Crystal record: Sc2LiCu2 (I4/mmm)

Sc2LiCu2 was derived from Sc2PdCu2 (I4/mmm) by replacing Pd by Pt, then replacing Pt by Li.

The DFT code relaxed the cell in r2SCAN, with the DFT code's soft PAW datasets, plane waves to 500 eV, Gaussian smearing of 0.1 eV. A copy was also relaxed with the hybrid HSE06, PBEsol and the machine-learned potential MACE-MPA-0.

Computing times, on virtual CPUs of a shared Intel Xeon server
Method | k-points | One run
r2SCAN | 12×12×12 | 2.2 min on 1 CPU
PBEsol | 12×12×12 | 2.9 min on 1 CPU
r2SCAN+rVV10 | 12×12×12 | 80 s on 1 CPU
HSE06 | 10×10×10 | 95 s on 8 CPUs
MACE-MPA-0 | n/a | under 1 s on 1 CPU
One run is the wall time to compute the 5-atom cell from scratch, at fixed geometry with those k-points, plus any analysis of its bands, orbitals and charges, which differs between methods.

HSE06 tends to make a metal's bands too wide and its moments too large, so a GGA is often nearer to measurement. The density of states is a broadened average over interpolated bands, and can be 20% or more from the value at the Fermi level itself.

Property | r2SCAN | HSE06 | PBEsol | MACE-MPA-0
Formation energy (eV/atom) | −0.085 | −0.096 | −0.077 | −0.088
Volume per atom (Å³) | 17.52 | 17.78 | 17.01 | 17.75
Bulk modulus (GPa) | 55 | n/a | 56 | 55
Density of states at E_F (states/eV per atom) | 0.43 | 0.32 | 0.50 | n/a
Shear modulus (GPa) | 32 | n/a | 32 | 31
Debye temperature from elasticity (K) | 350 | n/a | 350 | 343
Highest phonon at Γ (cm⁻¹) | n/a | 356 | 349 | 300

It has no band gap in r2SCAN, and the states at the Fermi level are mainly Sc d. It has none in HSE06 either.

At 0 K, PBEsol finds no imaginary vibration at the zone centre.

The crystal is tetragonal (I4/mmm). Its primitive cell in JSON:
{"lattice_angstrom": [[0.0, -3.2847, 0.0], [-3.2847, 0.0, 0.0], [1.6423, -1.6423, -8.1176]], "species": ["Sc", "Sc", "Cu", "Cu", "Li"], "fractional": [[0.3765, 0.6235, 0.247], [0.6235, 0.3765, 0.753], [0.2107, 0.7893, 0.5785], [0.7893, 0.2107, 0.4215], [0.0, 0.0, 0.0]]}